Crystal record: Co2MnPd (P4/nmm)

This crystal was derived from Co2PtPd (P4/nmm) by replacing Pt by Mn.

PBEsol: plane-wave DFT (VASP), gave the structure
HSE06: hybrid DFT (our DFT code), at the PBEsol geometry

Computing times, on virtual CPUs of a shared AMD EPYC server
Method | k-points | One run
PBEsol (VASP) | 13×13×3 | not given
MS1 (VASP) | 13×13×3 | not given
r2SCAN (our DFT code) | 13×13×3 | 62 s on 1 CPU
HSE06 (our DFT code) | 11×11×3 | 58 s on 12 CPUs
HISS (our DFT code) | 11×11×3 | 61 s on 12 CPUs
PBEsol+DMFT (w2dynamics) | 14×14×4 | not given
One run is the wall time to compute the 8-atom cell from scratch, at fixed geometry with those k-points, plus any analysis of its bands, orbitals and charges, which differs between methods. DMFT's k-points and times are for primitive cells, which can have fewer atoms, and one run covers its bands and all the iterations of its loop.

The cell's proportions changed by 25% as it relaxed. In a related crystal, the magnetocrystalline anisotropy (positive for an easy axis) still moved with levels on about a quarter more k-points along each axis than its usual fine mesh. The formation energy's elemental references include antiferromagnetic fcc Mn. The anisotropy is the energy with the spins across an axis, as a mean over such directions, less that with them along it. Here that axis is the crystal's main axis of symmetry. It is the spin-orbit part alone, with no dipolar or shape energy, for a perfectly ordered crystal at 0 K, from the magnetic force theorem on a finer k-mesh than the one listed (in the first method, 23×23×5). In tests on 17 metals, PBEsol gave the measured sign for 16, but came within a factor of two for only 10. HSE06 tends to make a metal's bands too wide and its moments too large, so a GGA is often nearer to measurement. Bulk Co2MnPd was computed with parallel spins. At its relaxed geometry under PBEsol, the lower of two antiparallel starts ends within 15 meV per magnetic atom, so the true order is left open.

Property | Method and value
Formation energy (eV/atom) | PBEsol gives 0.080
Spin moment per atom (μB) | PBEsol gives 1.40, HSE06 gives 1.89
Volume per atom (Å³) | PBEsol gives 11.79
Magnetocrystalline anisotropy (positive for an easy axis), in meV/atom | PBEsol gives −0.106

It has no band gap in PBEsol, and the states at the Fermi level are mainly Co d and Mn d. It has none in HSE06 or HISS either. Dynamical mean-field theory (PBEsol+DMFT in w2dynamics; U = 7.3 eV and J = 0.88 eV on Co d; U = 6 eV and J = 0.76 eV on Mn d; U = 5.1 eV and J = 0.7 eV on Pd d) describes the paramagnet at 600 K. Such results depend on U and J. The paramagnet is a bad metal, in which d electrons of Mn scatter too strongly to form quasiparticles, so it has no mass enhancement. It has unscreened d moments of up to 2.9 μB.

At 0 K, PBEsol in our DFT code finds no imaginary vibration at the zone centre. In PBEsol it is unstable against its elements.

The crystal is tetragonal, P4/nmm (No. 129, origin choice 1), with a = 2.784 Å, c = 12.170 Å. Its sites are Co 2c (1/2, 0, 0.0577), 2c (1/2, 0, 0.2822); Pd 2c (0, 1/2, 0.4203); Mn 2c (0, 1/2, 0.1743).